Crystal record: SrCa3Pb6Ga2 (R3m)

This crystal was derived from Ca2Mg3Ga (R-3m) by replacing 25% of the Ca by Sr in an ordered pattern, then replacing Mg by Pb.

How was it computed?
We optimised the atoms and lattice with plane-wave r2SCAN in our DFT code, keeping the symmetry. For comparison we relaxed it with PBEsol (our DFT code).

Computing times, on virtual CPUs of a shared AMD EPYC server
Method | k-points | One run
r2SCAN (our DFT code) | 6×6×6 | 2.1 min on 1 CPU
PBEsol (our DFT code) | 6×6×6 | 90 s on 1 CPU
r2SCAN+SOC (our DFT code) | 6×6×6 | 2.5 min on 4 CPUs
MS-PBEl (VASP) | 6×6×6 | not given
HSE06 (our DFT code) | 6×6×6 | 72 s on 16 CPUs
One run is the wall time to compute the 12-atom cell from scratch, at fixed geometry with those k-points, plus any analysis of its bands, orbitals and charges, which differs between methods.

A machine-learned potential finds that this structure, once disturbed, distorts and gains at least 15 meV per atom. The density of states is a broadened average over interpolated bands, and can be 20% or more from the value at the Fermi level itself.

Where are the atoms?
The crystal is trigonal (R3m). Its primitive cell in POSCAR format:
SrCa3Pb6Ga2
1.0
-6.6094 0 0
-3.3047 -5.7239 0
3.3047 -1.908 9.473
Pb Sr Ca Ga
6 1 3 2
Direct
0.9961 0.2542 0.2463
0.0005 0.7511 0.7521
0.9961 0.7497 0.2463
0.0005 0.2484 0.7521
0.5005 0.7497 0.2463
0.5032 0.2484 0.7521
0.3722 0.8139 0.5584
0.3681 0.316 0.0522
0.6327 0.6837 0.949
0.6302 0.1849 0.4453
0.0002 0.9999 0.0003
0.9997 0.5002 0.4995

What does the calculation predict?
Property | Method and value
Formation energy (eV/atom) | r2SCAN gives −0.361, PBEsol gives −0.325
Volume per atom (Å³) | r2SCAN gives 29.87, PBEsol gives 29.08
Density of states within 0.4 eV of E_F (states/eV per atom) | r2SCAN gives 0.47, PBEsol gives 0.51
Highest phonon at Γ (cm⁻¹) | r2SCAN gives 152, PBEsol gives 154

It has no band gap in r2SCAN. It has none in HSE06 either. With 8×8×8 k-points in place of 6×6×6, r2SCAN gives a density of states within 0.4 eV of E_F of 0.43 states/eV per atom. Local-orbital vdW-DF in the program SIESTA disagrees on the volume per atom, giving 33.05 Å³.

What is known of its stability?
At 0 K, r2SCAN finds it unstable, with imaginary vibration at the zone centre (down to 31i cm⁻¹).